Relaxed structures: Pd3NiGe4

In Pd3NiGe4, a fraction x of the Ge atoms was replaced by Si. Every composition used one cell of 8 atoms with 4 of these sites, and the atoms and the lattice relaxed.

Pd3NiSiGe3 (Pm), relaxed in r2SCAN (VASP):
{"group": "Pm", "cell": {"a": 5.597, "b": 3.516, "c": 6.151, "beta": 90.05}, "sites": [["Ge", "1a", 0.3116, 0, 0.7254], ["Ge", "1b", 0.1738, 0.5, 0.2053], ["Ge", "1b", 0.703, 0.5, 0.8838], ["Ni", "1a", 0.9954, 0, 0.9948], ["Pd", "1a", 0.5022, 0, 0.1074], ["Pd", "1b", 0.0025, 0.5, 0.5975], ["Pd", "1b", 0.5106, 0.5, 0.4832], ["Si", "1a", 0.8249, 0, 0.362]]}

Pd3NiSiGe3 (Pm), relaxed in PBEsol (VASP):
{"group": "Pm", "cell": {"a": 5.572, "b": 3.508, "c": 6.084, "beta": 90.08}, "sites": [["Ge", "1a", 0.3134, 0, 0.7232], ["Ge", "1b", 0.1734, 0.5, 0.2033], ["Ge", "1b", 0.7015, 0.5, 0.8857], ["Ni", "1a", 0.994, 0, 0.9916], ["Pd", "1a", 0.4998, 0, 0.1094], ["Pd", "1b", 0.0044, 0.5, 0.6002], ["Pd", "1b", 0.5128, 0.5, 0.4814], ["Si", "1a", 0.8248, 0, 0.3647]]}

Pd3NiSi2Ge2 (Pm), relaxed in r2SCAN (VASP):
{"group": "Pm", "cell": {"a": 5.565, "b": 3.485, "c": 6.097, "beta": 90.25}, "sites": [["Ge", "1b", 0.1702, 0.5, 0.2051], ["Ge", "1b", 0.6987, 0.5, 0.8808], ["Ni", "1a", 0.0002, 0, 0.9859], ["Pd", "1a", 0.4984, 0, 0.1045], ["Pd", "1b", 0.0108, 0.5, 0.6046], ["Pd", "1b", 0.506, 0.5, 0.491], ["Si", "1a", 0.3127, 0, 0.7262], ["Si", "1a", 0.8271, 0, 0.3613]]}

Pd3NiSi2Ge2 (Pm), relaxed in PBEsol (VASP):
{"group": "Pm", "cell": {"a": 5.541, "b": 3.477, "c": 6.035, "beta": 90.28}, "sites": [["Ge", "1b", 0.1702, 0.5, 0.2031], ["Ge", "1b", 0.6976, 0.5, 0.8825], ["Ni", "1a", 0.9986, 0, 0.9837], ["Pd", "1a", 0.4963, 0, 0.1065], ["Pd", "1b", 0.0127, 0.5, 0.6066], ["Pd", "1b", 0.5082, 0.5, 0.4886], ["Si", "1a", 0.3141, 0, 0.7242], ["Si", "1a", 0.8264, 0, 0.3643]]}

Pd3NiSi3Ge (Pm), relaxed in r2SCAN (VASP):
{"group": "Pm", "cell": {"a": 5.53, "b": 3.447, "c": 6.059, "beta": 90.04}, "sites": [["Ge", "1b", 0.1691, 0.5, 0.2046], ["Ni", "1a", 0.9914, 0, 0.9819], ["Pd", "1a", 0.5067, 0, 0.0982], ["Pd", "1b", 0.0067, 0.5, 0.6121], ["Pd", "1b", 0.5078, 0.5, 0.4942], ["Si", "1a", 0.3154, 0, 0.7293], ["Si", "1a", 0.831, 0, 0.3618], ["Si", "1b", 0.6957, 0.5, 0.8774]]}

Pd3NiSi3Ge (Pm), relaxed in PBEsol (VASP):
{"group": "Pm", "cell": {"a": 5.506, "b": 3.439, "c": 6.003, "beta": 90.07}, "sites": [["Ge", "1b", 0.1696, 0.5, 0.2024], ["Ni", "1a", 0.9896, 0, 0.9803], ["Pd", "1a", 0.5046, 0, 0.1004], ["Pd", "1b", 0.0087, 0.5, 0.6134], ["Pd", "1b", 0.5098, 0.5, 0.4918], ["Si", "1a", 0.3163, 0, 0.7274], ["Si", "1a", 0.8302, 0, 0.3646], ["Si", "1b", 0.6953, 0.5, 0.8792]]}

Pd3NiSi4 (Pm), relaxed in PBEsol (VASP):
{"group": "Pm", "cell": {"a": 5.457, "b": 3.409, "c": 5.974, "beta": 90.2}, "sites": [["Ni", "1a", 0.9962, 0, 0.9873], ["Pd", "1a", 0.4948, 0, 0.1035], ["Pd", "1b", 0.0095, 0.5, 0.6104], ["Pd", "1b", 0.5062, 0.5, 0.4864], ["Si", "1a", 0.3194, 0, 0.7269], ["Si", "1a", 0.8344, 0, 0.3584], ["Si", "1b", 0.1679, 0.5, 0.206], ["Si", "1b", 0.6955, 0.5, 0.8806]]}
